Relaxed structures: WMo2ReS8

Sheets with different numbers of (100) layers were taken from layered WMo2ReS8, stacked as in the bulk. Indices refer to the conventional cell of the ordered crystal (Cm). Each sheet stands free in vacuum, and its atoms and in-plane lattice relaxed.

WMo2ReS8 (Cm), relaxed in r2SCAN+D3(BJ) (VASP):
{"group": "Cm", "cell": {"a": 12.327, "b": 3.21, "c": 10.962, "beta": 98.31}, "sites": [["Mo", "2a", 0.4993, 0.5, 0.0022], ["Mo", "2a", 0.4998, 0, 0.7497], ["Re", "2a", 0.4996, 0, 0.2503], ["S", "2a", 0.1248, 0, 0.3511], ["S", "2a", 0.1257, 0.5, 0.1054], ["S", "2a", 0.1258, 0, 0.8549], ["S", "2a", 0.127, 0.5, 0.6027], ["S", "2a", 0.3728, 0, 0.5612], ["S", "2a", 0.3731, 0, 0.0645], ["S", "2a", 0.3736, 0.5, 0.8134], ["S", "2a", 0.3747, 0.5, 0.311], ["W", "2a", 0.4999, 0.5, 0.4996]]}

WMo2ReS8 (Cm), relaxed in rev-vdW-DF2 (VASP):
{"group": "Cm", "cell": {"a": 12.417, "b": 3.165, "c": 10.907, "beta": 98.41}, "sites": [["Mo", "2a", 0.4993, 0.5, 0.0014], ["Mo", "2a", 0.4996, 0, 0.7506], ["Re", "2a", 0.4998, 0, 0.2502], ["S", "2a", 0.128, 0.5, 0.106], ["S", "2a", 0.128, 0, 0.8559], ["S", "2a", 0.1283, 0.5, 0.6039], ["S", "2a", 0.1292, 0, 0.3526], ["S", "2a", 0.3704, 0.5, 0.3099], ["S", "2a", 0.371, 0, 0.0635], ["S", "2a", 0.3712, 0.5, 0.8128], ["S", "2a", 0.3713, 0, 0.5608], ["W", "2a", 0.4998, 0.5, 0.4983]]}

A sheet of WMo2ReS8 (Cm), 1 layer, relaxed in r2SCAN+D3(BJ) (VASP):
12
Lattice="11.0033 0 0 0 3.2286 0 0 0 16.1832" pbc="T T F"
S 4.597 1.614 6.542
S 1.827 0 6.557
S 7.36 0 6.587
S 10.068 1.614 6.557
W 5.494 0 8.089
Mo 10.982 0 8.089
Mo 2.755 1.614 8.089
Re 8.253 1.614 8.089
S 1.827 0 9.622
S 7.36 0 9.592
S 4.597 1.614 9.637
S 10.068 1.614 9.622

A sheet of WMo2ReS8 (Cm), 1 layer, relaxed in rev-vdW-DF2 (VASP):
12
Lattice="10.9503 0 0 0 3.1906 0 0 0 16.1832" pbc="T T F"
S 1.809 0 6.538
S 7.321 0 6.537
S 4.577 1.595 6.516
S 10.026 1.595 6.519
W 5.473 0 8.089
Mo 10.908 0 8.089
Mo 2.748 1.595 8.089
Re 8.231 1.595 8.089
S 1.809 0 9.641
S 7.321 0 9.642
S 4.577 1.595 9.663
S 10.026 1.595 9.66

A sheet of WMo2ReS8 (Cm), 2 layers, relaxed in r2SCAN+D3(BJ) (VASP):
24
Lattice="10.9842 0 0 0 3.2221 0 0 0 22.3257" pbc="T T F"
S 4.6 1.611 6.549
S 1.831 0 6.562
S 7.356 0 6.588
S 10.056 1.611 6.561
W 5.499 0 8.099
Mo 10.968 0 8.095
Mo 2.758 1.611 8.097
Re 8.244 1.611 8.099
S 1.83 0 9.631
S 7.356 0 9.613
S 4.598 1.611 9.646
S 10.06 1.611 9.632
S 5.499 0 12.679
S 10.958 0 12.686
S 2.733 1.611 12.692
S 8.252 1.611 12.709
Mo 3.659 0 14.226
Re 9.141 0 14.221
Mo 0.884 1.611 14.222
W 6.399 1.611 14.225
S 8.258 1.611 15.733
S 5.5 0 15.775
S 10.956 0 15.756
S 2.73 1.611 15.76

A sheet of WMo2ReS8 (Cm), 2 layers, relaxed in rev-vdW-DF2 (VASP):
24
Lattice="10.901 0 0 0 3.1653 0 0 0 22.3257" pbc="T T F"
S 1.805 0 6.506
S 7.29 0 6.502
S 4.554 1.583 6.507
S 9.972 1.583 6.506
W 5.468 0 8.084
Mo 10.88 0 8.077
Mo 2.717 1.583 8.079
Re 8.173 1.583 8.083
S 1.802 0 9.658
S 7.288 0 9.684
S 4.55 1.583 9.662
S 9.979 1.583 9.663
S 8.196 1.583 12.64
S 5.466 0 12.66
S 10.886 0 12.658
S 2.715 1.583 12.667
Mo 3.632 0 14.242
Re 9.081 0 14.242
Mo 0.888 1.583 14.24
W 6.38 1.583 14.238
S 5.467 0 15.817
S 10.883 0 15.813
S 2.715 1.583 15.811
S 8.202 1.583 15.82
